Orthorhombic CaAg2GeF8 from first principles

The starting structure is a calculated one from the Alexandria database (agm004898421).

We optimised the atoms and lattice with plane-wave HSE06 in our DFT code, keeping the symmetry. We then ran r2SCAN+SOC (our DFT code) on the result. For comparison we relaxed it with r2SCAN (our DFT code) and the machine-learned potential PET-MAD-S 1.6.

Computing times, on virtual CPUs of a shared AMD EPYC server
Method | k-points | One run
HSE06 (our DFT code) | 5×5×4 | 60 s on 4 CPUs
r2SCAN (our DFT code) | 5×5×4 | 43 s on 1 CPU
r2SCAN+SOC (our DFT code) | 5×5×4 | 55 s on 2 CPUs
MS-B86bl (VASP) | 5×5×4 | not given
HISS (our DFT code) | 3×3×3 | 76 s on 1 CPU
PET-MAD-S 1.6 | n/a | under 1 s on 1 CPU
One run is the wall time to compute the 12-atom cell from scratch, at fixed geometry with those k-points, plus any analysis of its bands, orbitals and charges, which differs between methods. Semilocal runs correct the energies, forces and stresses of HISS (our DFT code) for a coarse k-mesh, and a single run's time leaves them out.

Property | HSE06 | r2SCAN | r2SCAN+SOC | PET-MAD-S 1.6
Band gap (eV) | 3.81 | 2.18 | 2.25 | n/a
Formation energy (eV/atom) | −2.448 | −2.517 | n/a | −2.527
Volume per atom (Å³) | 16.32 | 15.56 | n/a | 15.63
Harmonic-mean electron mass (m_e) | n/a | 0.573 | 0.593 | n/a
Highest TO phonon at Γ (cm⁻¹) | n/a | n/a | n/a | 595

In HSE06 the gap is nearly direct. The hybrid HISS in our DFT code disagrees on the band gap, giving 4.77 eV.

At 0 K, PBEsol in our DFT code finds almost no stiffness against one strain.

data_CaAg2GeF8
_symmetry_space_group_name_H-M 'Cmmm'
_symmetry_Int_Tables_number 65
_cell_length_a 7.449
_cell_length_b 7.799
_cell_length_c 6.741
_cell_angle_alpha 90
_cell_angle_beta 90
_cell_angle_gamma 90
loop_
_atom_site_label
_atom_site_fract_x
_atom_site_fract_y
_atom_site_fract_z
F1 0.2108 0 0
F2 0.2601 0 0.5
F3 0 0.3407 0.3034
Ca1 0 0.5 0
Ge1 0 0.5 0.5
Ag1 0 0 0.2584

Ca has 6 F at 2.15 to 2.39 Å; Ag has 6 F at 2.34 to 2.67 Å; Ge has 6 F at 1.79 to 1.82 Å.